Relaxed structures from a DFT study of interstitial As in ZnSe (F-43m)

They can include metastable forms and reference structures, such as a clean host or a free molecule. Learned potentials proposed many of the starting structures, and made any amorphous part.

A periodic cell (AsSe64Zn64, charge +1), relaxed in r2SCAN:
129
Lattice="-11.333 0 11.333 0 11.333 11.333 -11.333 11.333 0" pbc="T T T"
Zn -5.654 5.647 0.034
As -10.353 10.586 0.575
Zn -0.059 2.799 2.821
Zn -8.515 5.684 2.849
Zn -11.336 8.542 2.798
Zn -5.723 2.873 2.87
Zn -2.818 5.658 2.854
Zn -3.062 0.076 3.001
Se -9.917 9.93 4.239
Se -4.254 4.256 4.26
Se -7.08 7.09 4.253
Se -12.774 12.729 4.255
Zn -5.711 0.026 5.702
Zn -8.51 2.873 5.662
Zn -2.831 2.857 5.677
Zn -5.664 5.684 5.671
Zn -8.518 8.494 5.66
Zn -2.804 8.491 5.686
Zn -11.336 11.325 5.677
Zn -5.668 11.297 5.664
Zn -8.513 14.151 5.665
Zn -11.33 16.973 5.658
Se -7.078 4.261 7.082
Se -9.935 7.082 7.073
Se -4.246 7.093 7.091
Se -12.755 9.907 7.075
Se -7.108 9.909 7.074
Se -9.929 12.745 7.082
Se -15.57 12.753 7.075
Se -12.747 15.591 7.096
Zn -8.357 0.132 8.383
Zn -2.966 11.309 8.408
Zn -11.311 2.861 8.473
Zn -5.609 2.88 8.471
Zn -8.512 5.676 8.476
Zn -2.811 5.703 8.504
Zn -16.972 8.492 8.489
Zn -11.339 8.5 8.497
Zn -5.712 8.482 8.48
Zn -14.159 11.334 8.492
Zn -8.516 11.33 8.498
Zn -11.339 14.162 8.504
Zn -5.708 14.164 8.492
Zn -8.507 16.977 8.496
Se -9.924 4.249 9.907
Se -12.752 7.071 9.91
Se -7.11 7.071 9.912
Se -15.565 9.904 9.904
Se -9.927 9.912 9.915
Se -4.315 9.909 9.903
Se -12.751 12.745 9.915
Se -18.328 12.767 9.894
Se -7.109 12.75 9.915
Se -15.555 15.606 9.914
Se -9.926 15.581 9.917
Se -12.742 18.459 9.951
Zn -8.406 2.889 11.227
Zn -5.714 5.624 11.307
Zn -11.343 5.669 11.331
Zn -3.026 8.376 11.304
Zn -14.158 8.492 11.331
Zn -8.518 8.497 11.329
Zn -16.943 11.325 11.335
Zn -11.336 11.332 11.332
Zn -5.716 11.335 11.34
Zn -1.133 11.288 11.308
Zn -14.151 14.175 11.328
Zn -8.515 14.17 11.339
Zn -11.327 16.996 11.338
Zn -19.627 8.366 11.379
Zn -2.975 14.257 11.371
Se -12.761 4.228 12.736
Se -9.931 7.073 12.747
Se -12.751 9.912 12.747
Se -15.558 12.756 12.749
Se -9.909 18.429 12.732
Se -15.55 7.057 12.756
Se -18.31 9.886 12.773
Se -7.111 9.909 12.757
Se -9.925 12.749 12.751
Se -21.017 12.804 12.79
Se -4.331 12.779 12.772
Se -18.426 15.566 12.76
Se -12.748 15.592 12.751
Se -7.115 15.597 12.761
Se -15.687 18.331 12.775
Se -13.229 21.071 12.995
Zn -8.529 5.651 14.158
Zn -16.926 8.467 14.204
Zn -11.34 8.5 14.163
Zn -5.721 8.482 14.175
Zn -14.153 11.334 14.168
Zn -8.517 11.339 14.171
Zn -16.975 14.168 14.161
Zn -11.333 14.173 14.163
Zn -14.166 17.002 14.17
Zn -19.684 11.29 14.255
Se -12.734 7.074 15.593
Se -15.543 9.909 15.606
Se -9.928 9.912 15.586
Se -18.362 12.769 15.621
Se -12.745 12.754 15.585
Se -7.115 12.759 15.6
Se -21.271 15.53 15.552
Se -15.581 15.586 15.582
Se -9.932 15.598 15.582
Se -18.457 18.385 15.589
Se -12.746 18.427 15.568
Se -15.696 21.214 15.666
Zn -8.523 8.488 16.991
Zn -11.335 11.336 16.991
Zn -14.171 14.167 16.987
Zn -17.011 16.992 16.994
Zn -11.356 17.009 16.993
Zn -14.168 19.824 16.995
Se -12.741 9.936 18.443
Se -15.641 12.769 18.37
Se -9.922 12.764 18.41
Se -18.439 15.576 18.398
Se -12.761 15.58 18.41
Se -21.26 18.403 18.423
Se -15.582 18.398 18.399
Se -18.411 21.218 18.402
Zn -11.333 8.506 19.833
Zn -14.172 17.004 19.826
Se -13.018 12.91 21.102
Se -20.882 21.127 21.073
Se -15.638 15.612 21.219
Se -18.338 18.335 21.21

A periodic cell (AsSe64Zn64, charge +3), relaxed in r2SCAN:
129
Lattice="-11.333 0 11.333 0 11.333 11.333 -11.333 11.333 0" pbc="T T T"
Zn -2.894 2.951 0.091
Zn -5.673 2.839 2.854
Zn -0.084 2.961 2.908
Zn -8.383 5.553 2.947
Zn -2.977 0.138 2.978
Zn -11.296 8.434 3.035
Se -4.249 4.257 4.248
Se -7.075 7.113 4.253
Se -9.904 9.95 4.259
Se -12.733 12.757 4.261
Zn -8.467 2.83 5.663
Zn -2.856 2.84 5.672
Zn -11.309 5.658 5.696
Zn -5.666 5.67 5.662
Zn -14.162 8.497 5.698
Zn -8.492 8.516 5.685
Zn -11.336 11.337 5.704
Zn -8.497 14.166 5.674
Se -7.08 4.26 7.079
Se -9.914 7.103 7.075
Se -4.256 7.112 7.072
Se -12.75 9.916 7.083
Se -7.081 9.937 7.079
Se -15.582 12.738 7.075
Se -9.909 12.751 7.079
Se -12.732 15.57 7.069
Zn -8.351 0.132 8.351
Zn -11.239 2.945 8.439
Zn -2.95 5.552 8.38
Zn -5.665 2.831 8.465
Zn -14.152 5.686 8.504
Zn -8.473 5.713 8.472
Zn -16.96 8.499 8.496
Zn -11.328 8.515 8.503
Zn -5.691 8.514 8.488
Zn -14.164 11.334 8.495
Zn -8.505 11.336 8.505
Zn -2.843 11.325 8.485
Zn -11.34 14.134 8.495
Zn -5.666 14.163 8.503
Zn -8.482 16.966 8.486
Se -9.902 4.318 9.907
Se -12.751 7.102 9.909
Se -7.075 7.101 9.915
Se -15.577 9.917 9.91
Se -9.912 9.92 9.914
Se -4.263 9.945 9.903
Se -12.746 12.736 9.912
Se -7.078 12.749 9.911
Se -18.401 12.756 9.929
Se -9.891 15.545 9.892
Se -15.599 15.559 9.924
Se -12.759 18.382 9.899
Zn -8.422 2.958 11.245
As -11.312 0.177 11.343
Zn -16.961 5.661 11.348
Zn -11.329 5.73 11.332
Zn -5.691 5.662 11.311
Zn -3.04 8.43 11.293
Zn -14.157 8.518 11.331
Zn -8.503 8.514 11.329
Zn -16.96 11.336 11.326
Zn -11.33 11.326 11.33
Zn -5.705 11.336 11.336
Zn -14.168 14.132 11.318
Zn -8.495 14.134 11.339
Zn -11.331 16.811 11.33
Zn -11.332 19.802 11.327
Zn -19.624 8.43 11.358
Se -15.584 7.106 12.746
Se -12.747 9.922 12.749
Se -9.91 12.735 12.747
Se -4.26 12.755 12.735
Se -7.068 15.569 12.731
Se -12.755 4.321 12.76
Se -9.906 7.101 12.755
Se -18.404 9.947 12.756
Se -7.082 9.915 12.752
Se -15.584 12.75 12.751
Se -21.207 12.933 12.791
Se -12.768 15.541 12.768
Se -18.402 15.595 12.763
Se -15.62 18.365 12.78
Se -9.9 18.384 12.758
Se -12.834 21.106 12.828
Zn -14.189 5.716 14.188
Zn -8.499 5.692 14.159
Zn -16.976 8.517 14.169
Zn -11.331 8.517 14.157
Zn -5.696 8.498 14.164
Zn -19.813 11.336 14.179
Zn -14.157 11.337 14.156
Zn -8.496 11.333 14.164
Zn -11.319 14.131 14.166
Zn -16.987 14.166 14.164
Zn -14.173 16.964 14.176
Se -12.745 7.104 15.585
Se -15.583 9.938 15.581
Se -9.909 9.916 15.579
Se -12.749 12.748 15.584
Se -7.074 12.736 15.583
Se -18.418 12.759 15.576
Se -21.227 15.596 15.589
Se -15.585 15.568 15.594
Se -9.924 15.559 15.598
Se -18.407 18.407 15.585
Se -12.775 18.365 15.623
Se -15.59 21.218 15.593
Zn -11.347 5.664 16.965
Zn -14.174 8.515 16.97
Zn -8.495 8.499 16.962
Zn -16.995 11.344 17
Zn -11.326 11.334 16.959
Zn -14.157 14.164 16.995
Zn -16.994 16.996 16.999
Zn -16.997 22.662 16.998
Se -12.758 9.943 18.4
Se -15.567 12.756 18.427
Se -9.928 12.753 18.402
Se -18.399 15.569 18.408
Se -12.753 15.586 18.414
Se -21.211 18.363 18.369
Se -15.578 18.405 18.413
Se -18.401 21.215 18.404
Zn -11.364 8.425 19.618
Se -21.157 21.098 21.149
Se -12.772 12.903 21.229
Se -15.578 15.589 21.236
Se -18.366 18.364 21.215

A periodic cell (AsSe64Zn64, atomic moments summing to 0.6 μB), relaxed in r2SCAN:
129
Lattice="-11.333 0 11.333 0 11.333 11.333 -11.333 11.333 0" pbc="T T T"
Zn -2.873 2.884 0.015
Zn -5.643 5.637 0.011
Zn -0.249 0.328 0.298
Zn -5.685 2.865 2.838
Zn -8.518 11.327 2.83
Zn -2.956 0.073 2.945
Zn -0.033 2.885 2.866
Zn -8.492 5.636 2.874
Se -7.088 7.1 4.249
Se -9.937 9.921 4.242
Se -4.261 4.27 4.254
Se -12.769 12.781 4.272
Zn -5.631 0.045 5.619
Zn -0.034 5.59 5.59
Zn -8.491 2.885 5.651
Zn -2.852 2.857 5.679
Zn -11.341 5.678 5.671
Zn -5.664 5.704 5.665
Zn -14.169 8.497 5.673
Zn -8.508 8.518 5.662
Zn -11.349 11.342 5.663
Zn -8.495 14.145 5.662
Se -7.08 4.285 7.08
Se -9.924 7.1 7.08
Se -4.244 7.097 7.088
Se -12.761 9.923 7.082
Se -7.084 9.92 7.084
Se -9.921 12.744 7.081
Se -15.589 12.771 7.086
Se -12.76 15.575 7.082
Zn -8.368 0.256 8.404
Zn -11.326 19.663 8.387
Zn -11.332 2.886 8.506
Zn -5.641 2.894 8.489
Zn -14.17 5.676 8.499
Zn -8.497 5.703 8.496
Zn -2.849 5.651 8.493
Zn -11.34 8.516 8.5
Zn -5.662 8.514 8.503
Zn -14.179 11.343 8.496
Zn -8.502 11.336 8.499
Zn -2.817 11.315 8.523
Zn -5.661 14.143 8.494
Zn -11.337 14.165 8.496
Zn -8.498 16.967 8.475
Se -9.921 4.292 9.919
Se -12.759 7.096 9.914
Se -7.079 7.099 9.922
Se -15.599 9.915 9.901
Se -9.918 9.92 9.917
Se -4.244 9.918 9.933
Se -12.754 12.746 9.914
Se -7.084 12.744 9.919
Se -18.364 12.849 9.944
Se -15.574 15.594 9.931
Se -9.918 15.573 9.913
Se -12.777 18.366 9.902
Se -10.744 20.945 10.838
Zn -8.5 2.905 11.334
Zn -11.345 5.698 11.342
Zn -5.661 5.684 11.334
Zn -14.177 8.515 11.329
Zn -8.5 8.514 11.336
Zn -17.005 11.332 11.319
Zn -11.336 11.338 11.333
Zn -5.667 11.34 11.343
Zn -14.168 14.16 11.335
Zn -8.503 14.166 11.332
Zn -11.338 16.985 11.336
Zn -14.148 19.844 11.347
Zn -8.463 19.712 11.381
Se -15.596 7.097 12.745
Se -18.442 9.918 12.725
Se -12.751 9.918 12.748
Se -15.586 12.738 12.748
Se -12.768 4.279 12.756
Se -9.914 7.094 12.755
Se -7.081 9.921 12.757
Se -9.916 12.747 12.751
Se -4.279 12.784 12.76
Se -21.223 12.86 12.819
Se -18.398 15.602 12.759
Se -12.756 15.568 12.756
Se -7.093 15.585 12.75
Se -9.92 18.338 12.818
Se -15.575 18.412 12.75
Se -12.932 21.29 12.929
Zn -14.188 5.695 14.17
Zn -8.497 5.675 14.162
Zn -17.012 8.52 14.157
Zn -11.332 8.511 14.171
Zn -5.666 8.494 14.157
Zn -14.164 11.336 14.168
Zn -8.499 11.34 14.174
Zn -16.998 14.16 14.165
Zn -11.337 14.159 14.168
Zn -14.17 16.991 14.168
Zn -11.367 19.84 14.165
Se -12.757 7.089 15.577
Se -15.58 9.914 15.582
Se -9.905 9.913 15.591
Se -18.412 12.731 15.575
Se -12.743 12.736 15.592
Se -7.091 12.776 15.578
Se -21.226 15.562 15.565
Se -15.578 15.565 15.582
Se -9.938 15.584 15.591
Se -18.399 18.397 15.569
Se -12.763 18.407 15.591
Se -15.612 21.233 15.609
Zn -14.155 8.514 17.008
Zn -16.992 11.333 17.001
Zn -11.314 11.328 17.009
Zn -14.162 14.158 17.001
Zn -16.996 16.984 16.994
Zn -19.809 19.816 16.987
Se -21.239 18.268 18.28
Se -18.326 21.261 18.305
Se -12.715 9.903 18.44
Se -15.562 12.727 18.423
Se -9.93 12.832 18.381
Se -18.4 15.549 18.404
Se -12.761 15.594 18.414
Se -15.583 18.401 18.409
Zn -17.007 19.836 19.798
As -20.529 20.847 20.429
Se -12.797 12.829 21.249
Se -15.591 15.583 21.232
Se -18.368 18.341 21.236

A periodic cell (AsSe64Zn64, charge +2, atomic moments summing to 0.6 μB), relaxed in r2SCAN:
129
Lattice="-11.333 0 11.333 0 11.333 11.333 -11.333 11.333 0" pbc="T T T"
Zn -2.944 2.928 0.021
Zn -5.643 5.653 0.026
As -10.243 10.534 0.703
Zn -8.49 5.673 2.842
Zn -2.824 5.67 2.849
Zn -5.703 2.874 2.855
Zn -0.1 2.866 2.882
Zn -11.301 8.437 2.899
Zn -5.599 8.462 2.873
Zn -3.048 0.084 2.993
Se -7.081 7.088 4.248
Se -9.915 9.936 4.241
Se -4.246 4.256 4.25
Se -12.77 12.728 4.259
Zn -8.492 2.876 5.638
Zn -5.698 0.039 5.687
Zn -2.837 2.864 5.679
Zn -5.657 5.681 5.663
Zn -0.007 5.662 5.665
Zn -14.17 8.502 5.674
Zn -8.497 8.49 5.667
Zn -2.819 8.487 5.667
Zn -11.337 11.331 5.696
Zn -5.661 11.3 5.67
Zn -8.515 14.163 5.678
Se -7.074 4.263 7.071
Se -9.928 7.086 7.066
Se -4.243 7.089 7.086
Se -12.752 9.909 7.076
Se -7.102 9.913 7.076
Se -9.924 12.75 7.082
Se -15.568 12.758 7.072
Se -12.747 15.59 7.09
Zn -8.36 0.147 8.38
Zn -11.269 2.888 8.442
Zn -2.948 11.299 8.403
Zn -5.61 2.884 8.459
Zn -14.163 5.68 8.492
Zn -8.496 5.687 8.465
Zn -2.826 5.682 8.49
Zn -16.962 8.513 8.475
Zn -11.331 8.504 8.496
Zn -5.702 8.48 8.473
Zn -0.058 8.463 8.466
Zn -14.152 11.345 8.491
Zn -8.512 11.332 8.5
Zn -11.339 14.167 8.501
Zn -5.702 14.165 8.493
Zn -8.512 16.978 8.493
Se -9.918 4.268 9.902
Se -12.746 7.08 9.906
Se -7.102 7.078 9.907
Se -15.561 9.912 9.9
Se -9.921 9.915 9.91
Se -4.296 9.914 9.902
Se -18.333 12.772 9.895
Se -12.746 12.751 9.912
Se -7.1 12.751 9.914
Se -15.562 15.601 9.912
Se -9.922 15.582 9.915
Se -12.752 18.434 9.945
Zn -8.401 2.913 11.203
Zn -5.707 5.636 11.3
Zn -11.334 5.69 11.327
Zn -3.025 8.362 11.276
Zn -14.149 8.502 11.329
Zn -8.515 8.501 11.324
Zn -16.93 11.336 11.325
Zn -11.332 11.337 11.329
Zn -5.715 11.335 11.334
Zn -14.152 14.174 11.321
Zn -8.509 14.169 11.335
Zn -11.332 16.977 11.332
Zn -19.625 8.356 11.359
Zn -1.152 11.314 11.396
Se -12.753 4.24 12.728
Se -15.554 7.071 12.747
Se -9.926 7.081 12.746
Se -12.747 9.918 12.744
Se -7.102 9.913 12.748
Se -15.561 12.76 12.748
Se -9.919 12.753 12.745
Se -4.299 12.774 12.748
Se -12.746 15.588 12.748
Se -7.097 15.595 12.748
Se -9.907 18.428 12.724
Se -18.329 9.902 12.764
Se -21.079 12.81 12.762
Se -18.427 15.572 12.75
Se -15.671 18.349 12.777
Se -13.143 21.047 12.985
Zn -16.974 14.177 14.148
Zn -8.526 5.664 14.151
Zn -11.337 8.508 14.158
Zn -5.728 8.488 14.171
Zn -14.148 11.337 14.162
Zn -8.511 11.343 14.162
Zn -11.327 14.171 14.156
Zn -14.173 16.981 14.158
Zn -19.673 11.308 14.283
Se -12.733 7.081 15.583
Se -15.552 9.918 15.592
Se -9.922 9.919 15.578
Se -18.361 12.782 15.624
Se -12.74 12.756 15.578
Se -7.098 12.76 15.581
Se -21.264 15.552 15.563
Se -15.584 15.584 15.581
Se -9.923 15.601 15.568
Se -18.456 18.392 15.587
Se -12.769 18.398 15.59
Se -15.675 21.216 15.645
Zn -8.516 8.507 16.983
Zn -11.331 11.337 16.973
Zn -14.166 14.164 16.977
Zn -17.009 16.998 16.99
Zn -11.333 16.994 17
Se -12.743 9.933 18.425
Se -15.625 12.769 18.379
Se -9.912 12.767 18.388
Se -18.432 15.584 18.401
Se -12.757 15.575 18.41
Se -21.252 18.423 18.426
Se -15.578 18.403 18.398
Se -18.412 21.239 18.401
Se -12.934 12.872 21.116
Se -20.997 21.195 21.121
Se -15.621 15.609 21.215
Se -18.339 18.353 21.197

A periodic cell (AsSe27Zn27, charge -1), relaxed in r2SCAN:
55
Lattice="-8.4998 0 8.4998 0 8.4998 8.4998 -8.4998 8.4998 0" pbc="T T T"
Zn -2.905 5.611 2.815
Zn -8.488 5.672 2.844
Se -7.063 7.08 4.222
Se -9.936 9.929 4.21
Se -4.306 4.187 4.272
Zn -11.038 5.953 5.524
Zn -8.384 8.634 5.53
Zn -5.696 5.656 5.677
Zn -2.897 8.464 5.695
Zn -11.35 11.309 5.683
Zn -8.522 14.081 5.684
Se -7.126 4.231 7.094
Se -4.309 7.055 7.127
Se -9.796 7.203 7.116
Se -12.764 9.862 7.098
Se -9.939 12.68 7.133
Se -5.925 11.159 7.385
As -7.538 9.483 7.518
Zn -3.038 11.278 8.396
Zn -5.733 13.865 8.351
Zn -5.686 2.818 8.481
Zn -8.575 5.631 8.534
Zn -2.848 5.655 8.482
Zn -11.391 8.413 8.543
Zn -0.026 8.445 8.464
Zn -5.787 8.339 8.646
Zn -8.69 11.216 8.675
Se -10.019 4.176 9.876
Se -12.849 6.941 9.856
Se -15.61 9.878 9.87
Se -12.765 12.724 9.914
Se -9.927 15.551 9.915
Se -4.287 9.815 9.979
Se -7.182 12.693 10.008
Se -7.176 6.923 10.079
Se -10.092 9.809 10.089
Zn -8.546 2.824 11.248
Zn -14.169 8.449 11.24
Zn -2.828 8.499 11.319
Zn -8.588 8.413 11.417
Zn -11.387 11.342 11.382
Zn -5.728 11.26 11.35
Zn -14.154 14.121 11.366
Se -12.759 9.845 12.695
Se -15.632 12.723 12.676
Se -9.89 12.748 12.725
Se -12.738 15.595 12.723
Se -10.008 6.972 12.807
Se -7.14 9.842 12.795
Zn -13.749 11.733 13.793
Zn -8.544 11.313 14.181
Zn -14.182 16.947 14.184
Se -12.337 13.104 15.45
Se -9.969 9.872 15.582
Se -15.598 15.486 15.578

A periodic cell (AsSe27Zn27, charge -1), relaxed in r2SCAN:
55
Lattice="-8.4998 0 8.4998 0 8.4998 8.4998 -8.4998 8.4998 0" pbc="T T T"
Zn -0.067 2.84 2.825
Zn -5.613 3.48 2.825
Zn -5.719 8.549 2.829
Zn -8.595 5.772 2.853
Se -10.032 9.935 4.203
Se -7.151 7.144 4.254
Se -4.173 4.415 4.381
Zn -8.61 8.562 5.648
Zn -5.773 5.714 5.661
Zn -2.904 8.47 5.697
Zn -5.716 11.327 5.652
Zn -11.292 11.404 5.756
Zn -8.605 14.042 5.774
Se -12.806 9.929 7.049
Se -7.102 9.874 7.042
Se -7.148 4.239 7.053
Se -4.276 6.95 7.052
Se -9.989 7.094 7.05
Se -9.816 12.578 7.234
Zn -11.309 3.026 8.332
Zn -8.607 5.616 8.445
Zn -5.774 8.338 8.389
Zn -11.288 14.058 8.421
Zn -5.715 2.838 8.482
Zn -14.194 5.805 8.454
Zn -0.073 8.498 8.479
Zn -11.334 8.583 8.471
Se -3.851 9.636 9.285
Zn -7.561 10.614 9.379
Se -10.003 4.268 9.921
Se -7.216 6.934 9.872
Se -12.768 7.159 9.9
Se -15.654 9.923 9.896
Se -12.782 12.716 9.903
Se -7.186 13.023 9.855
Se -9.969 15.556 9.885
Se -9.893 9.88 9.958
As -5.792 9.737 10.913
Zn -2.914 8.532 11.237
Zn -5.723 5.637 11.302
Zn -11.374 5.757 11.321
Zn -11.339 11.323 11.311
Zn -8.637 8.351 11.388
Se -15.642 12.731 12.745
Se -9.999 12.808 12.727
Se -12.835 15.615 12.694
Se -9.982 6.986 12.843
Se -12.771 9.915 12.753
Se -7.437 9.785 12.953
Zn -5.763 8.526 14.149
Zn -11.434 14.248 14.096
Zn -8.639 11.42 14.168
Se -9.95 9.937 15.533
Se -12.839 12.834 15.52
Se -15.658 15.591 15.553

A periodic cell (AsSe27Zn27, charge -1), relaxed in r2SCAN:
55
Lattice="-8.4998 0 8.4998 0 8.4998 8.4998 -8.4998 8.4998 0" pbc="T T T"
Zn -8.502 5.676 2.836
Zn -2.894 5.698 2.834
Zn -8.834 11.229 3.165
Se -4.238 4.207 4.232
Se -7.106 7.115 4.233
Se -10.147 9.727 4.51
Zn -5.576 5.801 5.492
Zn -11.332 5.641 5.705
Zn -0.038 5.714 5.732
Zn -5.727 11.307 5.704
Zn -8.555 8.355 5.779
Zn -11.439 11.317 5.772
Se -6.964 4.326 6.737
Se -4.188 7.147 7.005
Se -12.753 9.76 7.111
Se -7.099 9.822 7.114
Se -9.908 12.714 7.08
Se -9.84 6.841 7.221
Zn -5.211 3.188 8.084
Zn -8.503 0.132 8.44
Zn -2.622 5.865 8.388
Zn -11.257 8.367 8.504
Zn -5.674 8.407 8.511
Zn -8.492 11.298 8.498
Zn -2.885 11.303 8.54
Zn -5.69 14.173 8.507
Zn -8.301 5.216 8.639
Se -6.763 3.227 9.791
Se -12.381 12.939 9.795
Se -7.058 6.941 9.914
Se -12.799 7.099 9.937
Se -9.886 9.84 9.9
Se -4.271 9.821 9.936
Se -7.092 12.726 9.923
Se -9.855 15.653 9.936
Se -10.064 4.169 10.044
As -16.086 9.643 10.347
Zn -14.239 13.817 11.245
Zn -8.473 8.397 11.287
Zn -14.207 8.588 11.305
Zn -11.283 11.349 11.253
Zn -5.667 11.297 11.317
Zn -11.41 16.881 11.388
Se -7.068 9.829 12.702
Se -12.772 10.001 12.689
Se -9.912 12.74 12.726
Se -12.833 15.386 12.725
Se -9.943 7.089 12.753
Se -15.731 12.703 12.92
Zn -11.333 8.62 14.086
Zn -8.454 11.327 14.066
Zn -14.17 16.901 14.108
Se -9.924 9.997 15.53
Se -12.789 12.71 15.612
Se -15.613 15.61 15.615

A periodic cell (AsSe27Zn27, charge +1), relaxed in r2SCAN:
55
Lattice="-8.4998 0 8.4998 0 8.4998 8.4998 -8.4998 8.4998 0" pbc="T T T"
Zn -2.807 2.813 0.025
Zn -5.621 5.528 0.149
Zn -0.068 0.128 0.151
Zn -2.682 0.123 2.77
Zn -5.601 2.881 2.806
Zn -8.469 5.631 2.864
Zn -2.815 5.675 2.864
Zn -5.656 8.482 2.873
Se -4.237 4.251 4.267
Se -7.072 7.057 4.266
Se -9.854 9.949 4.293
Zn -2.884 2.792 5.661
Zn -8.53 2.887 5.734
Zn -11.189 5.535 5.714
Zn -5.652 5.671 5.685
Zn -8.462 8.483 5.682
Zn -2.834 8.5 5.697
Zn -5.634 11.336 5.704
Zn -0.151 5.616 5.768
Se -12.855 9.821 6.983
Se -7.069 4.253 7.1
Se -9.886 7.059 7.083
Se -4.229 7.067 7.108
Se -7.057 9.902 7.092
Se -9.979 12.643 7.13
Zn -11.41 8.426 8.428
Zn -5.673 2.795 8.453
Zn -8.473 5.675 8.523
Zn -5.64 8.5 8.505
Zn -8.509 11.258 8.518
Zn -11.32 14.162 8.519
Se -9.913 4.273 9.923
Se -12.755 7.056 9.949
Se -7.046 7.078 9.932
Se -9.985 9.827 9.853
Se -4.225 9.909 9.931
Se -12.709 12.648 9.863
Se -7.115 12.661 9.948
Se -15.542 9.949 9.981
Se -9.881 15.558 9.955
Zn -14.068 14.123 11.195
Zn -8.526 2.863 11.31
Zn -8.55 8.455 11.288
Zn -11.319 11.26 11.33
Se -7.296 10.138 12.542
Se -12.349 15.377 12.53
Se -9.89 12.667 12.72
Se -9.907 7.077 12.792
Se -12.745 9.902 12.779
Se -15.568 12.771 12.769
Zn -5.925 8.868 13.889
As -14.422 15.011 13.937
Se -9.904 9.911 15.606
Se -12.701 12.715 15.632
Se -15.822 15.362 16.001

A periodic cell (AsSe27Zn27, charge +3), relaxed in r2SCAN:
55
Lattice="-8.4998 0 8.4998 0 8.4998 8.4998 -8.4998 8.4998 0" pbc="T T T"
Zn -2.783 2.786 0.026
Zn -5.723 5.722 0.046
Zn -8.498 8.498 0.002
Zn -2.776 0.039 2.778
Zn -0.026 2.784 2.784
Zn -8.461 5.72 2.783
Zn -2.844 5.654 2.848
Zn -5.716 8.465 2.787
Zn -5.651 2.849 2.85
Se -4.249 4.248 4.252
Se -7.075 7.07 4.261
Se -9.923 9.922 4.257
Zn -8.501 8.502 5.605
Zn -5.718 0.035 5.721
Zn -8.472 2.786 5.715
Zn -2.849 2.849 5.651
Zn -5.654 5.655 5.655
Zn -0.042 5.724 5.727
Zn -2.784 8.469 5.716
Zn -11.176 5.81 5.815
Zn -5.82 11.174 5.823
Se -7.076 4.252 7.079
Se -4.256 7.072 7.077
Se -12.743 9.922 7.076
Se -9.929 12.739 7.074
Se -9.839 7.156 7.164
Se -7.163 9.829 7.167
Zn -5.716 2.785 8.473
Zn -8.501 5.604 8.499
Zn -2.779 5.722 8.464
Zn -11.396 8.505 8.502
Zn -5.603 8.502 8.501
Zn -8.503 11.398 8.504
Se -7.166 7.16 9.839
Se -9.846 9.838 9.846
Se -9.92 4.252 9.924
Se -12.74 7.07 9.928
Se -15.59 9.901 9.91
Se -4.254 9.922 9.926
Se -12.741 12.741 9.933
Se -7.071 12.737 9.933
Se -9.905 15.586 9.911
Zn -5.816 5.817 11.179
Zn -11.187 11.191 11.186
Zn -8.504 8.508 11.396
Se -9.922 7.071 12.743
Se -7.073 9.92 12.746
Se -9.931 12.741 12.745
Se -12.751 9.92 12.754
Se -15.56 12.741 12.763
As -12.761 12.744 12.764
Se -12.748 15.552 12.753
Se -9.905 9.901 15.594
Se -12.759 12.741 15.57
Se -15.589 15.586 15.594
